Relaxed structures: AgCuHgSnTe4

In AgCuHgSnTe4, every Ag atom was replaced by Li, Na or Au. Each began in the structure of AgCuHgSnTe4, and the atoms and the lattice relaxed within its symmetry.

LiCuHgSnTe4 (I-4), relaxed in PBEsol (GPAW):
{"group": "I-4", "cell": {"a": 6.338, "c": 12.227}, "sites": [["Cu", "2b", 0, 0, 0.5], ["Hg", "2d", 0, 0.5, 0.75], ["Li", "2a", 0, 0, 0], ["Sn", "2c", 0, 0.5, 0.25], ["Te", "8g", 0.2358, 0.2424, 0.3888]]}

NaCuHgSnTe4 (I-4), relaxed in PBEsol (GPAW):
{"group": "I-4", "cell": {"a": 6.528, "c": 12.428}, "sites": [["Cu", "2b", 0, 0, 0.5], ["Hg", "2d", 0, 0.5, 0.75], ["Na", "2a", 0, 0, 0], ["Sn", "2c", 0, 0.5, 0.25], ["Te", "8g", 0.2187, 0.2276, 0.3809]]}

AuCuHgSnTe4 (I-4), relaxed in PBEsol (GPAW):
{"group": "I-4", "cell": {"a": 6.312, "c": 12.403}, "sites": [["Au", "2a", 0, 0, 0], ["Cu", "2b", 0, 0, 0.5], ["Hg", "2d", 0, 0.5, 0.75], ["Sn", "2c", 0, 0.5, 0.25], ["Te", "8g", 0.2377, 0.2404, 0.389]]}

AuCuHgSnTe4 (I-4), held on the lattice of AgCuHgSnTe4, relaxed in r2SCAN (VASP):
{"group": "I-4", "cell": {"a": 6.404, "c": 12.5}, "sites": [["Au", "2a", 0, 0, 0], ["Cu", "2b", 0, 0, 0.5], ["Hg", "2d", 0, 0.5, 0.75], ["Sn", "2c", 0, 0.5, 0.25], ["Te", "8g", 0.2361, 0.2427, 0.3882]]}

AuCuHgSnTe4 (I-4), held on the lattice of AgCuHgSnTe4, relaxed in PBEsol (GPAW):
{"group": "I-4", "cell": {"a": 6.334, "c": 12.369}, "sites": [["Au", "2a", 0, 0, 0], ["Cu", "2b", 0, 0, 0.5], ["Hg", "2d", 0, 0.5, 0.75], ["Sn", "2c", 0, 0.5, 0.25], ["Te", "8g", 0.2376, 0.2406, 0.3891]]}
